Relaxed structures: Co7Ni2

Films of Co7Ni2 were cut with (0001), (10-10), (11-20) or (10-11) faces. Each has the bulk's composition, and bare surfaces. Indices refer to the conventional cell of the ordered crystal (P-31m). On the cubic axes of the simpler crystal in which Co and Ni aren't told apart, (0001) is of the type {111}, (10-10) is of the type {110}, (11-20) is of the type {211} and (10-11) is of the type {311}. The in-plane lattice was held at the bulk's, and all atoms relaxed.

The (0001) surface of Co7Ni2 (P-31m), 12.0 Å film, spin-polarized, relaxed in r2SCAN:
18
Lattice="4.2758 0 0 -2.1379 3.7029 0 0 0 23.028" pbc="T T F"
Co 2.839 0 6.501
Co 0.719 1.245 6.501
Co -1.419 2.458 6.501
Co 0 0 8.43
Ni 2.138 1.234 8.485
Ni 0 2.469 8.485
Co 1.426 0 10.52
Co -0.713 1.235 10.52
Co 1.425 2.468 10.52
Co 2.85 0 12.508
Co 0.713 1.235 12.508
Co -1.425 2.468 12.508
Ni 2.138 1.234 14.543
Ni 0 2.469 14.543
Co 0 0 14.598
Co 1.437 0 16.527
Co -0.719 1.245 16.527
Co 1.419 2.458 16.527

The (0001) surface of Co7Ni2 (P-31m), 12.0 Å film, spin-polarized, relaxed in PBEsol:
18
Lattice="4.2435 0 0 -2.1218 3.675 0 0 0 23.028" pbc="T T F"
Co 2.826 0 6.536
Co 0.709 1.227 6.536
Co -1.413 2.448 6.536
Co 0 0 8.476
Ni 2.122 1.225 8.506
Ni 0 2.45 8.506
Co 1.412 0 10.531
Co -0.706 1.223 10.531
Co 1.416 2.452 10.531
Co 2.831 0 12.497
Co 0.706 1.223 12.497
Co -1.416 2.452 12.497
Ni 2.122 1.225 14.522
Ni 0 2.45 14.522
Co 0 0 14.552
Co 1.417 0 16.492
Co -0.709 1.227 16.492
Co 1.413 2.448 16.492

The (10-10) surface of Co7Ni2 (P-31m), 11.0 Å film, spin-polarized, relaxed in r2SCAN:
27
Lattice="4.2758 0 0 0 6.067 0 0 0 22.8001" pbc="T T F"
Ni 0 0 6.546
Co 1.43 2.024 6.601
Co 2.845 4.043 6.601
Co 3.567 2.013 7.645
Co 0.709 4.054 7.645
Co 2.138 0 7.672
Ni 0 0 8.925
Co 1.429 2.03 8.938
Co 2.846 4.037 8.938
Co 3.569 2.029 10.148
Co 0.707 4.038 10.148
Ni 2.138 0 10.163
Co 0 0 11.4
Co 1.429 2.034 11.4
Co 2.847 4.033 11.4
Ni 2.138 0 12.637
Co 3.569 2.029 12.652
Co 0.707 4.038 12.652
Ni 0 0 13.875
Co 1.429 2.03 13.862
Co 2.846 4.037 13.862
Co 2.138 0 15.128
Co 3.567 2.013 15.155
Co 0.709 4.054 15.155
Co 1.43 2.024 16.199
Co 2.845 4.043 16.199
Ni 0 0 16.254

The (10-10) surface of Co7Ni2 (P-31m), 11.0 Å film, spin-polarized, relaxed in PBEsol:
27
Lattice="4.2435 0 0 0 6.0036 0 0 0 22.8001" pbc="T T F"
Ni 0 0 6.576
Co 1.42 1.999 6.624
Co 2.823 4.005 6.624
Co 2.122 0 7.693
Co 3.536 2.007 7.684
Co 0.708 3.997 7.684
Ni 0 0 8.955
Co 1.419 2.018 8.958
Co 2.825 3.986 8.958
Ni 2.122 0 10.177
Co 3.539 2.011 10.167
Co 0.705 3.992 10.167
Co 0 0 11.4
Co 1.409 2.016 11.4
Co 2.834 3.988 11.4
Ni 2.122 0 12.623
Co 3.539 2.011 12.633
Co 0.705 3.992 12.633
Ni 0 0 13.845
Co 1.419 2.018 13.842
Co 2.825 3.986 13.842
Co 2.122 0 15.107
Co 3.536 2.007 15.116
Co 0.708 3.997 15.116
Ni 0 0 16.224
Co 1.42 1.999 16.176
Co 2.823 4.005 16.176

The (11-20) surface of Co7Ni2 (P-31m), 8.5 Å film, spin-polarized, relaxed in r2SCAN:
36
Lattice="6.067 0 0 0 7.4058 0 0 0 20.7843" pbc="T T F"
Co 1.954 0 6.594
Co 2.015 2.47 6.606
Co 2.015 4.935 6.606
Ni 6.056 1.236 7.223
Ni 6.056 6.17 7.223
Co 0.01 3.703 7.272
Co 4.037 0 7.813
Co 4.042 2.463 7.85
Co 4.042 4.943 7.85
Co 2.034 1.237 8.624
Co 2.025 3.703 8.626
Co 2.034 6.168 8.624
Co 6.063 0 9.329
Ni 0.012 2.462 9.335
Ni 0.012 4.944 9.335
Co 4.032 1.237 10
Co 4.047 3.703 9.993
Co 4.032 6.169 10
Co 2.02 0 10.791
Co 2.035 2.466 10.785
Co 2.035 4.94 10.785
Ni 6.054 1.241 11.449
Ni 6.054 6.165 11.449
Co 0.004 3.703 11.456
Co 4.042 0 12.158
Co 4.033 2.466 12.161
Co 4.033 4.94 12.161
Co 2.025 1.24 12.935
Co 2.025 6.166 12.935
Co 2.03 3.703 12.972
Co 6.057 0 13.512
Ni 0.011 2.467 13.561
Ni 0.011 4.939 13.561
Co 4.052 1.233 14.178
Co 4.113 3.703 14.19
Co 4.052 6.173 14.178

The (11-20) surface of Co7Ni2 (P-31m), 8.5 Å film, spin-polarized, relaxed in PBEsol:
36
Lattice="6.0036 0 0 0 7.35 0 0 0 20.7843" pbc="T T F"
Co 1.975 0 6.637
Co 1.985 2.456 6.641
Co 1.985 4.894 6.641
Ni 5.998 1.222 7.243
Ni 5.998 6.128 7.243
Co 0.013 3.675 7.28
Co 3.991 0 7.861
Co 3.992 2.458 7.867
Co 3.992 4.892 7.867
Co 2.011 1.223 8.643
Co 2.011 6.127 8.643
Co 2.016 3.675 8.657
Co 5.999 0 9.342
Ni 0.002 2.445 9.343
Ni 0.002 4.905 9.343
Co 3.987 1.225 9.989
Co 4.003 3.675 10
Co 3.987 6.125 9.989
Co 2.001 0 10.785
Co 2.017 2.45 10.795
Co 2.017 4.9 10.795
Ni 6.001 1.23 11.441
Co 0.004 3.675 11.442
Ni 6.001 6.12 11.441
Co 3.988 0 12.127
Co 3.992 2.452 12.142
Co 3.992 4.898 12.142
Co 2.012 1.217 12.917
Co 2.013 3.675 12.923
Co 2.012 6.133 12.917
Co 5.991 0 13.505
Ni 0.006 2.453 13.542
Ni 0.006 4.897 13.542
Co 4.019 1.219 14.143
Co 4.029 3.675 14.148
Co 4.019 6.131 14.143

The (10-11) surface of Co7Ni2 (P-31m), 9.4 Å film, spin-polarized, relaxed in r2SCAN:
27
Lattice="7.4223 0.0044 0 -1.234 4.0938 0 0 0 21.3699" pbc="T T F"
Co 0.788 0.999 6.59
Co 2.888 2.347 6.596
Ni 4.94 3.712 6.564
Co 2.876 0.109 7.474
Co 4.967 1.49 7.503
Co -0.421 2.86 7.483
Co 6.996 0.636 8.584
Co 1.638 1.998 8.577
Ni 3.701 3.369 8.578
Ni 3.709 1.117 9.628
Co 5.776 2.5 9.633
Co 0.41 3.852 9.606
Co 5.777 0.254 10.691
Co 0.413 1.613 10.679
Co 2.478 2.98 10.685
Ni 2.481 0.749 11.741
Co -0.819 3.46 11.737
Co 4.547 2.108 11.764
Co 6.617 1.235 12.786
Ni 1.256 2.591 12.792
Co 3.319 3.962 12.792
Co 1.223 0.376 13.867
Co 3.315 1.757 13.896
Co 5.378 3.1 13.887
Co 5.403 0.867 14.78
Ni 0.017 2.248 14.806
Co 2.068 3.613 14.774

The (10-11) surface of Co7Ni2 (P-31m), 9.4 Å film, spin-polarized, relaxed in PBEsol:
27
Lattice="7.3519 0 0 -1.2247 4.063 0 0 0 21.3699" pbc="T T F"
Co 0.824 0.97 6.617
Co 2.849 2.322 6.632
Ni 4.884 3.707 6.598
Co 2.858 0.108 7.513
Co 4.893 1.499 7.543
Co -0.408 2.832 7.502
Co 6.951 0.626 8.596
Co 1.616 1.977 8.598
Ni 3.669 3.341 8.607
Ni 3.677 1.107 9.642
Co 5.734 2.461 9.638
Co 0.401 3.809 9.618
Co 5.732 0.248 10.696
Co 0.399 1.6 10.674
Co 2.453 2.956 10.685
Ni 2.454 0.741 11.728
Co -0.828 3.45 11.732
Co 4.505 2.102 11.752
Co 6.532 1.222 12.774
Ni 1.238 2.57 12.763
Co 3.29 3.934 12.772
Co 1.238 0.349 13.827
Co 3.273 1.74 13.857
Co 5.314 3.079 13.868
Co 2.057 3.589 14.738
Co 5.307 0.878 14.753
Ni 0.022 2.204 14.772
